Relaxed structures: Ga3Al3N5P

In Ga3Al3N5P, one N atom in 15 (site 3 of 5) was replaced by C, O or S. All runs used one cell of 36 atoms, in which the atoms and the lattice relaxed.

Ga3Al3N5P (P3m1), relaxed in r2SCAN (VASP):
{"group": "P3m1", "cell": {"a": 3.248, "c": 16.07}, "sites": [["Al", "1b", "1/3", "2/3", 0.1796], ["Al", "1b", "1/3", "2/3", 0.805], ["Al", "1c", "2/3", "1/3", 0.6526], ["Ga", "1b", "1/3", "2/3", 0.4959], ["Ga", "1c", "2/3", "1/3", 0.0225], ["Ga", "1c", "2/3", "1/3", 0.3356], ["N", "1b", "1/3", "2/3", 0.0618], ["N", "1b", "1/3", "2/3", 0.3741], ["N", "1b", "1/3", "2/3", 0.6875], ["N", "1c", "2/3", "1/3", 0.2134], ["N", "1c", "2/3", "1/3", 0.5353], ["P", "1c", "2/3", "1/3", 0.8767]]}

Ga3Al3N5P (P3m1), relaxed in PBEsol (VASP):
{"group": "P3m1", "cell": {"a": 3.24, "c": 16.118}, "sites": [["Al", "1b", "1/3", "2/3", 0.1802], ["Al", "1b", "1/3", "2/3", 0.804], ["Al", "1c", "2/3", "1/3", 0.6518], ["Ga", "1b", "1/3", "2/3", 0.4954], ["Ga", "1c", "2/3", "1/3", 0.0236], ["Ga", "1c", "2/3", "1/3", 0.3358], ["N", "1b", "1/3", "2/3", 0.0622], ["N", "1b", "1/3", "2/3", 0.374], ["N", "1b", "1/3", "2/3", 0.6866], ["N", "1c", "2/3", "1/3", 0.214], ["N", "1c", "2/3", "1/3", 0.5344], ["P", "1c", "2/3", "1/3", 0.878]]}

C substituting for N (site 3 of 5) in Ga3Al3N5P (P3m1), 1 in 15, relaxed in r2SCAN (VASP):
{"group": "P31m", "cell": {"a": 5.606, "c": 16.206}, "sites": [["Al", "1a", 0, 0, 0.649], ["Al", "2b", "1/3", "2/3", 0.6476], ["Al", "3c", 0, 0.6638, 0.8026], ["Al", "3c", 0, 0.6677, 0.1827], ["C", "1a", 0, 0, 0.5317], ["Ga", "1a", 0, 0, 0.0269], ["Ga", "1a", 0, 0, 0.3382], ["Ga", "2b", "1/3", "2/3", 0.0286], ["Ga", "2b", "1/3", "2/3", 0.3353], ["Ga", "3c", 0, 0.6699, 0.4945], ["N", "1a", 0, 0, 0.2132], ["N", "2b", "1/3", "2/3", 0.2114], ["N", "2b", "1/3", "2/3", 0.5332], ["N", "3c", 0, 0.6625, 0.6892], ["N", "3c", 0, 0.6631, 0.3704], ["N", "3c", 0, 0.6676, 0.0634], ["P", "1a", 0, 0, 0.8788], ["P", "2b", "1/3", "2/3", 0.8809]]}

C substituting for N (site 3 of 5) in Ga3Al3N5P (P3m1), 1 in 15, relaxed in PBEsol (VASP):
{"group": "P31m", "cell": {"a": 5.598, "c": 16.217}, "sites": [["Al", "1a", 0, 0, 0.6486], ["Al", "2b", "1/3", "2/3", 0.6472], ["Al", "3c", 0, 0.6637, 0.8025], ["Al", "3c", 0, 0.6677, 0.1831], ["C", "1a", 0, 0, 0.5308], ["Ga", "1a", 0, 0, 0.0275], ["Ga", "1a", 0, 0, 0.3384], ["Ga", "2b", "1/3", "2/3", 0.0291], ["Ga", "2b", "1/3", "2/3", 0.3353], ["Ga", "3c", 0, 0.6696, 0.4941], ["N", "1a", 0, 0, 0.2137], ["N", "2b", "1/3", "2/3", 0.2119], ["N", "2b", "1/3", "2/3", 0.5323], ["N", "3c", 0, 0.6625, 0.6886], ["N", "3c", 0, 0.6631, 0.3703], ["N", "3c", 0, 0.6676, 0.0635], ["P", "1a", 0, 0, 0.8798], ["P", "2b", "1/3", "2/3", 0.8819]]}

O substituting for N (site 3 of 5) in Ga3Al3N5P (P3m1), 1 in 15, relaxed in r2SCAN (VASP):
{"group": "P31m", "cell": {"a": 5.661, "c": 16.065}, "sites": [["Al", "1a", 0, 0, 0.6565], ["Al", "2b", "1/3", "2/3", 0.6551], ["Al", "3c", 0, 0.6667, 0.8062], ["Al", "3c", 0, 0.6669, 0.1782], ["Ga", "1a", 0, 0, 0.0213], ["Ga", "1a", 0, 0, 0.335], ["Ga", "2b", "1/3", "2/3", 0.0214], ["Ga", "2b", "1/3", "2/3", 0.3343], ["Ga", "3c", 0, 0.6536, 0.4952], ["N", "1a", 0, 0, 0.2132], ["N", "2b", "1/3", "2/3", 0.2127], ["N", "2b", "1/3", "2/3", 0.5368], ["N", "3c", 0, 0.6668, 0.061], ["N", "3c", 0, 0.6673, 0.3744], ["N", "3c", 0, 0.668, 0.6872], ["O", "1a", 0, 0, 0.5397], ["P", "1a", 0, 0, 0.8757], ["P", "2b", "1/3", "2/3", 0.8757]]}

O substituting for N (site 3 of 5) in Ga3Al3N5P (P3m1), 1 in 15, relaxed in PBEsol (VASP):
{"group": "P31m", "cell": {"a": 5.641, "c": 16.13}, "sites": [["Al", "1a", 0, 0, 0.3446], ["Al", "2b", "1/3", "2/3", 0.3462], ["Al", "3c", 0, 0.333, 0.8209], ["Al", "3c", 0, 0.3338, 0.1951], ["Ga", "1a", 0, 0, 0.6647], ["Ga", "1a", 0, 0, 0.9774], ["Ga", "2b", "1/3", "2/3", 0.6656], ["Ga", "2b", "1/3", "2/3", 0.9771], ["Ga", "3c", 0, 0.3463, 0.5056], ["N", "1a", 0, 0, 0.786], ["N", "2b", "1/3", "2/3", 0.4643], ["N", "2b", "1/3", "2/3", 0.7867], ["N", "3c", 0, 0.3324, 0.3136], ["N", "3c", 0, 0.333, 0.9384], ["N", "3c", 0, 0.3331, 0.6259], ["O", "1a", 0, 0, 0.4614], ["P", "1a", 0, 0, 0.1228], ["P", "2b", "1/3", "2/3", 0.1225]]}

S substituting for N (site 3 of 5) in Ga3Al3N5P (P3m1), 1 in 15, relaxed in r2SCAN (VASP):
{"group": "P31m", "cell": {"a": 5.708, "c": 16.26}, "sites": [["Al", "1a", 0, 0, 0.3164], ["Al", "2b", "1/3", "2/3", 0.3442], ["Al", "3c", 0, 0.3305, 0.8235], ["Al", "3c", 0, 0.3518, 0.1909], ["Ga", "1a", 0, 0, 0.666], ["Ga", "1a", 0, 0, 0.9825], ["Ga", "2b", "1/3", "2/3", 0.671], ["Ga", "2b", "1/3", "2/3", 0.9751], ["Ga", "3c", 0, 0.3789, 0.5113], ["N", "1a", 0, 0, 0.7871], ["N", "2b", "1/3", "2/3", 0.4634], ["N", "2b", "1/3", "2/3", 0.7906], ["N", "3c", 0, 0.3302, 0.9393], ["N", "3c", 0, 0.3389, 0.6296], ["N", "3c", 0, 0.345, 0.3082], ["P", "1a", 0, 0, 0.1346], ["P", "2b", "1/3", "2/3", 0.1178], ["S", "1a", 0, 0, 0.4607]]}

S substituting for N (site 3 of 5) in Ga3Al3N5P (P3m1), 1 in 15, relaxed in PBEsol (VASP):
{"group": "P31m", "cell": {"a": 5.69, "c": 16.289}, "sites": [["Al", "1a", 0, 0, 0.6864], ["Al", "2b", "1/3", "2/3", 0.6545], ["Al", "3c", 0, 0.641, 0.8081], ["Al", "3c", 0, 0.6703, 0.1771], ["Ga", "1a", 0, 0, 0.0161], ["Ga", "1a", 0, 0, 0.3346], ["Ga", "2b", "1/3", "2/3", 0.0266], ["Ga", "2b", "1/3", "2/3", 0.3292], ["Ga", "3c", 0, 0.6227, 0.4883], ["N", "1a", 0, 0, 0.214], ["N", "2b", "1/3", "2/3", 0.2099], ["N", "2b", "1/3", "2/3", 0.5352], ["N", "3c", 0, 0.6527, 0.6907], ["N", "3c", 0, 0.6613, 0.3703], ["N", "3c", 0, 0.671, 0.061], ["P", "1a", 0, 0, 0.8614], ["P", "2b", "1/3", "2/3", 0.8849], ["S", "1a", 0, 0, 0.5404]]}
